Relaxed structures: SnF2

A uniaxial stress strained SnF2 along [100]. Positive strain is tensile. The atoms and the rest of the lattice relaxed, so that the only stress is the imposed one.

SnF2 (P41212), -1.6% uniaxial strain along [100], relaxed in PBE:
{"group": "P2_12_12_1", "cell": {"a": 5.202, "b": 5.343, "c": 8.595}, "sites": [["F", "4a", 0.0169, 0.3623, 0.0427], ["F", "4a", 0.1026, 0.7414, 0.7933], ["Sn", "4a", 0.2493, 0.9941, 0.6251]]}

SnF2 (P41212), -0.8% uniaxial strain along [100], relaxed in PBE:
{"group": "P2_12_12_1", "cell": {"a": 5.245, "b": 5.313, "c": 8.59}, "sites": [["F", "4a", 0.014, 0.3596, 0.0431], ["F", "4a", 0.1049, 0.7388, 0.793], ["Sn", "4a", 0.2479, 0.995, 0.6252]]}

SnF2 (P41212), +0.8% uniaxial strain along [100], relaxed in PBE:
{"group": "P2_12_12_1", "cell": {"a": 5.261, "b": 5.329, "c": 8.579}, "sites": [["F", "4a", 0.0138, 0.6413, 0.9567], ["F", "4a", 0.1043, 0.2614, 0.2068], ["Sn", "4a", 0.247, 0.0059, 0.3748]]}

SnF2 (P41212), +1.6% uniaxial strain along [100], relaxed in PBE (doubtful):
{"group": "P2_12_12_1", "cell": {"a": 5.237, "b": 5.371, "c": 8.574}, "sites": [["F", "4a", 0.0149, 0.6397, 0.9566], ["F", "4a", 0.1018, 0.2606, 0.2069], ["Sn", "4a", 0.2478, 0.0079, 0.3745]]}

SnF2 (P41212), +1.6% uniaxial strain along [100], other dimensions held, relaxed in PBE:
{"group": "P2_12_12_1", "cell": {"a": 5.287, "b": 5.371, "c": 8.584}, "sites": [["F", "4a", 0.0151, 0.6421, 0.9571], ["F", "4a", 0.1025, 0.2623, 0.2073], ["Sn", "4a", 0.2447, 0.0088, 0.3747]]}
